Relaxed structures: InTe

In a sheet of InTe, a fraction x of the Te atoms was replaced by S. Every composition used one cell of 12 atoms with 6 of these sites, and the atoms and the in-plane lattice relaxed.

A sheet of In3Te2S, relaxed in PBEsol (GPAW):
12
Lattice="0 7.1259 0 -6.1712 -3.5629 0 0 0 18.3635" pbc="T T F"
Te -4.114 -2.375 6.311
Te -2.057 1.188 6.406
S 0 4.751 6.703
In -6.137 -1.088 7.801
In -4.217 2.355 7.801
In -1.988 5.859 7.801
In -6.068 -1.208 10.562
In -4.148 2.474 10.562
In -2.126 5.859 10.562
S -4.114 -2.375 11.66
Te -2.057 1.188 11.958
Te 0 4.751 12.052

A sheet of In2TeS, relaxed in PBEsol (GPAW):
12
Lattice="0 6.9953 0 -6.0581 -3.4976 0 0 0 18.2755" pbc="T T F"
Te -4.039 -2.332 6.225
S -2.019 1.166 6.634
S 0 4.664 6.634
In -1.957 -1.13 7.72
In -4.039 2.26 7.72
In -0.062 2.367 7.72
In -5.994 -1.203 10.482
In -2.083 -1.203 10.482
In -4.039 2.405 10.482
S -4.039 -2.332 11.584
Te -2.019 1.166 11.985
Te 0 4.664 11.985

A sheet of In6TeS5, relaxed in PBEsol (GPAW):
12
Lattice="0 6.7525 0 -5.8478 -3.3762 0 0 0 18.0996" pbc="T T F"
Te -1.949 1.125 6.131
S -3.899 -2.251 6.535
S 0 4.502 6.535
In -5.795 -1.095 7.703
In -3.952 2.281 7.703
In -1.949 5.566 7.703
In -5.841 -1.122 10.471
In -3.905 2.255 10.471
In -1.949 5.62 10.471
S -3.899 -2.251 11.633
S -1.949 1.125 11.61
S 0 4.502 11.633

A sheet of InS, relaxed in PBEsol (GPAW):
12
Lattice="0 6.6382 0 -5.7488 -3.3191 0 0 0 18.0117" pbc="T T F"
S -3.833 -2.213 6.428
S -1.916 1.106 6.428
S 0 4.425 6.428
In -1.916 -1.106 7.621
In -3.833 2.213 7.621
In 0 2.213 7.621
In -1.916 -1.106 10.391
In -3.833 2.213 10.391
In 0 2.213 10.391
S -3.833 -2.213 11.584
S -1.916 1.106 11.584
S 0 4.425 11.584
